Relaxed structures: Cd3Hg3Se5Te

One point defect at a time was put into Cd3Hg3Se5Te: Se vacancy (site 3 of 5); Se vacancy (site 5 of 5); Se interstitial. The perfect cell has 36 atoms. Its lattice was held, and the atoms relaxed.

Cd3Hg3Se5Te (P3m1), relaxed in PBEsol (VASP):
{"group": "P3m1", "cell": {"a": 4.371, "c": 21.448}, "sites": [["Cd", "1b", "1/3", "2/3", 0.4975], ["Cd", "1c", "2/3", "1/3", 0.0096], ["Cd", "1c", "2/3", "1/3", 0.3358], ["Hg", "1b", "1/3", "2/3", 0.1725], ["Hg", "1b", "1/3", "2/3", 0.824], ["Hg", "1c", "2/3", "1/3", 0.6604], ["Se", "1b", "1/3", "2/3", 0.0475], ["Se", "1b", "1/3", "2/3", 0.3741], ["Se", "1b", "1/3", "2/3", 0.7011], ["Se", "1c", "2/3", "1/3", 0.2121], ["Se", "1c", "2/3", "1/3", 0.5362], ["Te", "1c", "2/3", "1/3", 0.8774]]}

A neutral Se vacancy (site 3 of 5) in Cd3Hg3Se5Te (P3m1), 36-atom cell, spin-polarized, relaxed in PBEsol (VASP):
{"group": "P31m", "cell": {"a": 7.571, "c": 21.448}, "sites": [["Cd", "1a", 0, 0, 0.0105], ["Cd", "1a", 0, 0, 0.3363], ["Cd", "2b", "1/3", "2/3", 0.0056], ["Cd", "2b", "1/3", "2/3", 0.3386], ["Cd", "3c", 0, 0.372, 0.5006], ["Hg", "1a", 0, 0, 0.5866], ["Hg", "2b", "1/3", "2/3", 0.6854], ["Hg", "3c", 0, 0.3262, 0.819], ["Hg", "3c", 0, 0.3354, 0.1723], ["Se", "1a", 0, 0, 0.2138], ["Se", "2b", "1/3", "2/3", 0.2156], ["Se", "2b", "1/3", "2/3", 0.5491], ["Se", "3c", 0, 0.3065, 0.6962], ["Se", "3c", 0, 0.3308, 0.3795], ["Se", "3c", 0, 0.3357, 0.0481], ["Te", "1a", 0, 0, 0.8792], ["Te", "2b", "1/3", "2/3", 0.8735]]}

A neutral Se vacancy (site 5 of 5) in Cd3Hg3Se5Te (P3m1), 36-atom cell, spin-polarized, relaxed in PBEsol (VASP):
35
Lattice="6.5565 -3.7854 0 0 -7.5707 0 0 0 -21.4482" pbc="T T T"
Te 2.156 -8.765 -18.856
Te 0.004 -5.054 -18.857
Te 4.294 -5.062 -18.856
Hg 6.532 -6.293 -17.746
Hg 4.341 -2.517 -17.746
Hg 2.159 -6.298 -17.562
Se 0.029 -2.535 -15.074
Se 4.391 -2.55 -15.074
Se 2.216 -6.331 -14.944
Hg 6.547 -8.832 -14.17
Hg 4.435 -5.05 -14.128
Hg 2.216 -1.323 -14.128
Se 0.091 -5.104 -11.478
Se 4.492 -5.099 -11.439
Se 2.287 -1.348 -11.439
Cd 2.283 -6.37 -10.661
Cd 4.493 -10.15 -10.567
Cd 0.105 -2.609 -10.567
Se 2.384 -6.428 -8.003
Se 4.571 -10.162 -7.887
Se 0.155 -2.67 -7.887
Cd 4.538 -5.119 -7.085
Cd 2.327 -1.378 -7.085
Cd 0.248 -5.195 -7.044
Se 2.402 -8.601 -4.466
Se 4.275 -5.358 -4.466
Hg 1.031 -5.647 -4.32
Hg 3.82 -3.008 -3.553
Hg 0.14 -1.811 -3.553
Se 2.037 -6.228 -1.394
Se 6.443 -6.233 -0.981
Se 4.244 -2.47 -0.981
Cd 6.556 -8.837 -0.269
Cd 2.064 -8.629 -0.268
Cd 4.13 -5.051 -0.268

A neutral Se interstitial in Cd3Hg3Se5Te (P3m1), 36-atom cell, relaxed in PBEsol (VASP):
37
Lattice="6.5565 -3.7854 0 0 -7.5707 0 0 0 -21.4482" pbc="T T T"
Se 4.37 -6.536 -20.173
Te 0.268 -5.409 -18.885
Te 1.916 -1.623 -18.885
Hg 4.37 -2.642 -18.282
Te 4.37 -5.465 -17.877
Hg 2.005 -7.003 -17.241
Hg 0.179 -3.217 -17.241
Se 4.37 -2.778 -15.293
Se 2.123 -6.629 -14.692
Se 0.061 -2.843 -14.692
Hg 4.37 -5.21 -14.25
Hg 6.356 -9.229 -14.001
Hg 2.385 -1.659 -14.001
Se 4.37 -5.156 -11.565
Se 6.533 -8.983 -11.385
Se 2.207 -1.412 -11.385
Cd 2.225 -6.418 -10.686
Cd 6.516 -6.418 -10.686
Cd 4.37 -2.708 -10.589
Se 2.207 -6.236 -8.054
Se 6.534 -6.236 -8.054
Se 4.37 -10.071 -7.99
Cd 2.183 -8.767 -7.299
Cd 0.001 -4.981 -7.299
Cd 4.37 -4.999 -7.14
Se 2.242 -8.633 -4.669
Se 6.498 -8.633 -4.669
Se 4.37 -4.85 -4.516
Hg 2.105 -6.134 -3.858
Hg 0.079 -2.349 -3.858
Hg 4.37 -9.889 -3.667
Se 2.013 -5.786 -1.239
Se 0.171 -2 -1.239
Se 4.37 -9.645 -0.992
Cd 4.37 -4.675 -0.617
Cd 2.259 -8.197 -0.186
Cd 6.481 -8.197 -0.186
